Crystal record: Ba3Ti2NbO9 (Cmmm)

This crystal was derived from Ba3Ti2SnO9 (Cmmm; itself made from BaTiO3 by substitution) by replacing Sn by Nb.

The geometry is from PBEsol (GPAW, 800 eV cutoff) under symmetry constraints. Values from the machine-learned potential MACE-MPA-0 follow a separate relaxation.

Computing times, on virtual CPUs of a shared server
Method | k-points | One run
PBEsol (GPAW) | 6×6×7 | 5.4 min on 8 CPUs
MACE-MPA-0 | n/a | under 1 s on 1 CPU
One run is the wall time to compute the 15-atom cell from scratch, at fixed geometry with those k-points, plus any analysis of its bands, orbitals and charges, which differs between methods.

The density of states is a broadened average over interpolated bands, and can be 20% or more from the value at the Fermi level itself. The orbitals' densities at the program's own Fermi level add up to more than the PBEsol density of states. Two such values in three are over 10% too low, and some by half.

The crystal is orthorhombic (Cmmm). Its primitive cell in POSCAR format:
Ba3Ti2NbO9
1.0
0 2.8391 -8.517
0 2.8391 8.517
4.0181 0 0
O Ti Nb Ba
9 2 1 3
Direct
0 0 0.5
0.1666 0.3326 0
0.3326 0.1666 0
0.3336 0.6664 0.5
0.5 0 0
0.6674 0.8334 0
0.6664 0.3336 0.5
0.8334 0.6674 0
0 0.5 0
0.3317 0.6683 0
0.6683 0.3317 0
0 0 0
0.5 0.5 0.5
0.83 0.17 0.5
0.17 0.83 0.5

At 0 K, MACE-MPA-0 finds it unstable, with imaginary vibration at the zone centre (down to 192i cm⁻¹).

Formation energy (eV/atom): PBEsol gives −3.124, MACE-MPA-0 gives −3.135
Volume per atom (Å³): PBEsol gives 12.95, MACE-MPA-0 gives 13.60
Density of states within 0.4 eV of E_F (states/eV per atom): PBEsol gives 0.19

It has no band gap in PBEsol, and the states at the Fermi level are mainly Ti d and Nb d.